Computed properties of K2GeSnBi2 (P3m1)

This crystal was derived from K2PbSnAs2 (P3m1) by replacing As by Bi, then replacing Pb by Ge.

Method
The geometry is from PBEsol (our DFT code, 420 eV cutoff) under symmetry constraints. Values from the hybrid HSE06 (our DFT code), the machine-learned potential PET-MAD-S 1.6 and r2SCAN (our DFT code) follow a separate relaxation.

Computing times, on virtual CPUs of a shared AMD EPYC server
Method | k-points | One run
PBEsol (our DFT code) | 10×10×3 | 56 s on 1 CPU
r2SCAN (our DFT code) | 10×10×3 | 49 s on 1 CPU
TASK (VASP) | 10×10×3 | not given
HSE06 (our DFT code) | 10×10×3 | 69 s on 8 CPUs
HISS (our DFT code) | 10×10×3 | 61 s on 8 CPUs
PET-MAD-S 1.6 | n/a | under 1 s on 1 CPU
One run is the wall time to compute the 6-atom cell from scratch, at fixed geometry with those k-points, plus any analysis of its bands, orbitals and charges, which differs between methods.

Spin-orbit coupling is left out of the properties listed below, though the crystal holds Bi.

Structure
The crystal is trigonal (P3m1). Its primitive cell in JSON:
{"lattice_angstrom": [[4.3487, 0.0, 0.0], [-2.1743, 3.7661, 0.0], [0.0, 0.0, 13.0289]], "species": ["K", "K", "Bi", "Bi", "Sn", "Ge"], "fractional": [[0.0, 0.0, 0.0117], [0.3333, 0.6667, 0.5256], [0.0, 0.0, 0.3259], [0.3333, 0.6667, 0.8112], [0.6667, 0.3333, 0.2091], [0.6667, 0.3333, 0.7077]]}

Stability
At 0 K, PBEsol finds no imaginary vibration at the zone centre.

Properties
Property | PBEsol | HSE06 | PET-MAD-S 1.6 | r2SCAN
Band gap (eV) | 0.06 | 0.14 | n/a | n/a
Formation energy (eV/atom) | −0.212 | −0.237 | −0.299 | −0.286
Volume per atom (Å³) | 35.56 | 36.62 | 36.29 | 36.48
Bulk modulus (GPa) | 23 | 23 | 22 | 23
Shear modulus (GPa) | 13 | 14 | 14 | 14
Debye temperature from elasticity (K) | 154 | 162 | 161 | 164
Highest TO phonon at Γ (cm⁻¹) | 180 | 188 | 171 | 184

TASK in the program VASP disagrees on the band gap, giving 0.40 eV.